Relaxed structures: Sr2IrO3

Films of Sr2IrO3 with (100) faces were cut to different thicknesses. Each has the bulk's composition, and bare surfaces. Indices refer to the conventional cell of the ordered crystal (Immm). The in-plane lattice was held at the bulk's, and all atoms relaxed.

Sr2IrO3 (Immm), relaxed in PBEsol (our DFT code):
{"group": "Immm", "cell": {"a": 3.636, "b": 3.804, "c": 12.842}, "sites": [["Ir", "2a", 0, 0, 0], ["O", "2d", 0, 0.5, 0], ["O", "4i", 0, 0, 0.1615], ["Sr", "4i", 0, 0, 0.3512]]}

Sr2IrO3 (Immm), relaxed in r2SCAN+D3(BJ) (our DFT code):
{"group": "Immm", "cell": {"a": 3.636, "b": 3.82, "c": 12.915}, "sites": [["Ir", "2a", 0, 0, 0], ["O", "2d", 0, 0.5, 0], ["O", "4i", 0, 0, 0.1616], ["Sr", "4i", 0, 0, 0.3513]]}

Sr2IrO3 (Immm), relaxed in vdW-DF-cx (SIESTA):
{"group": "Immm", "cell": {"a": 3.632, "b": 3.829, "c": 12.958}, "sites": [["Ir", "2a", 0, 0, 0], ["O", "2d", 0, 0.5, 0], ["O", "4i", 0, 0, 0.1615], ["Sr", "4i", 0, 0, 0.3512]]}

The (100) surface of Sr2IrO3 (Immm), 3.6 Å film, relaxed in r2SCAN (our DFT code):
12
Lattice="12.9561 0 0 0 3.8271 0 0 0 14.818" pbc="T T F"
Sr 2.212 1.914 6.331
Sr 10.744 1.914 6.331
O 6.478 0 7.241
O 4.425 1.914 7.164
O 8.531 1.914 7.164
Ir 6.478 1.914 7.26
Ir 0 0 7.558
O 0 1.914 7.577
O 2.053 0 7.654
O 10.903 0 7.654
Sr 4.266 0 8.487
Sr 8.69 0 8.487

The (100) surface of Sr2IrO3 (Immm), 3.6 Å film, relaxed in PBEsol (our DFT code):
12
Lattice="12.8418 0 0 0 3.8038 0 0 0 14.818" pbc="T T F"
Sr 2.183 1.902 6.342
Sr 10.659 1.902 6.342
O 6.421 0 7.217
O 4.382 1.902 7.152
Ir 6.421 1.902 7.244
O 8.459 1.902 7.152
Ir 0 0 7.574
O 0 1.902 7.601
O 2.038 0 7.666
O 10.803 0 7.666
Sr 4.238 0 8.476
Sr 8.604 0 8.476

The (100) surface of Sr2IrO3 (Immm), 3.6 Å film, relaxed in r2SCAN+D3(BJ) (our DFT code):
12
Lattice="12.9148 0 0 0 3.8198 0 0 0 14.818" pbc="T T F"
Sr 2.205 1.91 6.323
Sr 10.709 1.91 6.323
O 6.457 0 7.236
O 4.408 1.91 7.165
O 8.507 1.91 7.165
Ir 6.457 1.91 7.256
Ir 0 0 7.562
O 0 1.91 7.582
O 2.049 0 7.653
O 10.866 0 7.653
Sr 4.252 0 8.495
Sr 8.663 0 8.495

The (100) surface of Sr2IrO3 (Immm), 3.6 Å film, relaxed in vdW-DF-cx (SIESTA):
12
Lattice="12.958 0 0 0 3.8288 0 0 0 14.818" pbc="T T F"
Sr 2.145 1.914 6.421
Sr 10.813 1.914 6.421
O 6.479 0 7.091
O 4.416 1.914 7.06
O 8.542 1.914 7.06
Ir 6.479 1.914 7.176
Ir 0 0 7.642
O 0 1.914 7.727
O 2.063 0 7.758
O 10.895 0 7.758
Sr 4.334 0 8.397
Sr 8.624 0 8.397

The (100) surface of Sr2IrO3 (Immm), 5.5 Å film, relaxed in r2SCAN (our DFT code):
18
Lattice="12.9561 0 0 0 3.8271 0 0 0 16.6361" pbc="T T F"
O 6.478 0 6.462
Ir 6.478 1.914 6.471
Sr 2.152 1.914 6.615
O 4.412 1.914 6.627
O 8.544 1.914 6.627
Sr 10.804 1.914 6.615
Ir 0 0 8.318
O 2.111 0 8.318
Sr 4.692 0 8.318
Sr 8.264 0 8.318
O 10.845 0 8.318
O 0 1.914 8.318
Sr 2.152 1.914 10.021
O 4.412 1.914 10.009
O 8.544 1.914 10.009
Sr 10.804 1.914 10.021
O 6.478 0 10.174
Ir 6.478 1.914 10.165

The (100) surface of Sr2IrO3 (Immm), 5.5 Å film, relaxed in PBEsol (our DFT code):
18
Lattice="12.8418 0 0 0 3.8038 0 0 0 16.6361" pbc="T T F"
O 6.421 0 6.475
Ir 6.421 1.902 6.493
Sr 2.126 1.902 6.62
O 4.373 1.902 6.635
O 8.468 1.902 6.635
Sr 10.716 1.902 6.62
Ir 0 0 8.318
O 2.091 0 8.318
Sr 4.642 0 8.318
Sr 8.2 0 8.318
O 10.75 0 8.318
O 0 1.902 8.318
Sr 2.126 1.902 10.016
O 4.373 1.902 10.001
O 8.468 1.902 10.001
Sr 10.716 1.902 10.016
Ir 6.421 1.902 10.143
O 6.421 0 10.161

The (100) surface of Sr2IrO3 (Immm), 5.5 Å film, relaxed in r2SCAN+D3(BJ) (our DFT code):
18
Lattice="12.9148 0 0 0 3.8198 0 0 0 16.6361" pbc="T T F"
O 6.457 0 6.462
Ir 6.457 1.91 6.472
Sr 2.139 1.91 6.612
O 4.395 1.91 6.627
O 8.519 1.91 6.627
Sr 10.776 1.91 6.612
Ir 0 0 8.318
O 2.107 0 8.318
Sr 4.674 0 8.318
Sr 8.241 0 8.318
O 10.808 0 8.318
O 0 1.91 8.318
Sr 2.139 1.91 10.024
O 4.395 1.91 10.009
O 8.519 1.91 10.009
Sr 10.776 1.91 10.024
O 6.457 0 10.175
Ir 6.457 1.91 10.164

The (100) surface of Sr2IrO3 (Immm), 5.5 Å film, relaxed in vdW-DF-cx (SIESTA):
18
Lattice="12.958 0 0 0 3.8288 0 0 0 16.6361" pbc="T T F"
O 6.479 0 6.457
Ir 6.479 1.914 6.477
Sr 2.129 1.914 6.627
O 4.407 1.914 6.621
O 8.551 1.914 6.621
Sr 10.829 1.914 6.627
Ir 0 0 8.318
O 2.112 0 8.318
Sr 4.686 0 8.318
Sr 8.272 0 8.318
O 10.846 0 8.318
O 0 1.914 8.318
Sr 2.129 1.914 10.009
O 4.407 1.914 10.015
O 8.551 1.914 10.015
Sr 10.829 1.914 10.009
O 6.479 0 10.179
Ir 6.479 1.914 10.159

The (100) surface of Sr2IrO3 (Immm), 7.3 Å film, relaxed in r2SCAN (our DFT code):
24
Lattice="12.9561 0 0 0 3.8271 0 0 0 18.4541" pbc="T T F"
Sr 2.138 1.914 6.574
Sr 10.818 1.914 6.574
O 6.478 0 6.675
Ir 6.478 1.914 6.703
O 4.418 1.914 6.809
O 8.538 1.914 6.809
Ir 0 0 7.934
O 2.097 0 8.071
O 10.859 0 8.071
O 0 1.914 8.157
Sr 4.606 0 8.361
Sr 8.351 0 8.361
Sr 1.873 1.914 10.093
Sr 11.084 1.914 10.093
O 6.478 0 10.297
O 4.381 1.914 10.383
O 8.575 1.914 10.383
Ir 6.478 1.914 10.52
O 2.06 0 11.646
O 10.896 0 11.646
Ir 0 0 11.751
O 0 1.914 11.779
Sr 4.34 0 11.881
Sr 8.616 0 11.881

The (100) surface of Sr2IrO3 (Immm), 7.3 Å film, relaxed in PBEsol (our DFT code):
24
Lattice="12.8418 0 0 0 3.8038 0 0 0 18.4541" pbc="T T F"
Sr 2.116 1.902 6.577
Sr 10.726 1.902 6.577
O 6.421 0 6.692
Ir 6.421 1.902 6.73
O 4.374 1.902 6.823
O 8.468 1.902 6.823
Ir 0 0 7.964
O 2.078 0 8.07
O 10.763 0 8.07
O 0 1.902 8.173
Sr 4.558 0 8.364
Sr 8.284 0 8.364
Sr 1.863 1.902 10.09
Sr 10.979 1.902 10.09
O 6.421 0 10.281
O 4.342 1.902 10.384
O 8.499 1.902 10.384
Ir 6.421 1.902 10.49
O 2.047 0 11.631
O 10.795 0 11.631
Ir 0 0 11.725
O 0 1.902 11.763
Sr 4.305 0 11.877
Sr 8.537 0 11.877

The (100) surface of Sr2IrO3 (Immm), 7.3 Å film, relaxed in r2SCAN+D3(BJ) (our DFT code):
24
Lattice="12.9148 0 0 0 3.8198 0 0 0 18.4541" pbc="T T F"
Sr 2.128 1.91 6.571
Sr 10.786 1.91 6.571
O 6.457 0 6.681
Ir 6.457 1.91 6.709
O 4.399 1.91 6.812
O 8.515 1.91 6.812
Ir 0 0 7.946
O 2.093 0 8.076
O 10.822 0 8.076
O 0 1.91 8.162
Sr 4.588 0 8.365
Sr 8.327 0 8.365
Sr 1.87 1.91 10.089
Sr 11.045 1.91 10.089
O 6.457 0 10.292
O 4.365 1.91 10.378
O 8.55 1.91 10.378
Ir 6.457 1.91 10.509
O 2.058 0 11.642
O 10.857 0 11.642
Ir 0 0 11.745
O 0 1.91 11.773
Sr 4.329 0 11.883
Sr 8.586 0 11.883

The (100) surface of Sr2IrO3 (Immm), 7.3 Å film, relaxed in vdW-DF-cx (SIESTA):
24
Lattice="12.958 0 0 0 3.8288 0 0 0 18.4541" pbc="T T F"
O 6.479 0 6.633
Sr 2.113 1.914 6.604
Sr 10.845 1.914 6.604
Ir 6.479 1.914 6.666
O 4.418 1.914 6.776
O 8.54 1.914 6.776
Ir 0 0 7.937
O 2.099 0 8.096
O 10.859 0 8.096
Sr 4.613 0 8.346
Sr 8.345 0 8.346
O 0 1.914 8.267
Sr 1.866 1.914 10.108
Sr 11.092 1.914 10.108
O 6.479 0 10.187
O 4.38 1.914 10.358
O 8.578 1.914 10.358
Ir 6.479 1.914 10.517
O 2.061 0 11.678
O 10.897 0 11.678
Ir 0 0 11.788
O 0 1.914 11.822
Sr 4.366 0 11.85
Sr 8.592 0 11.85
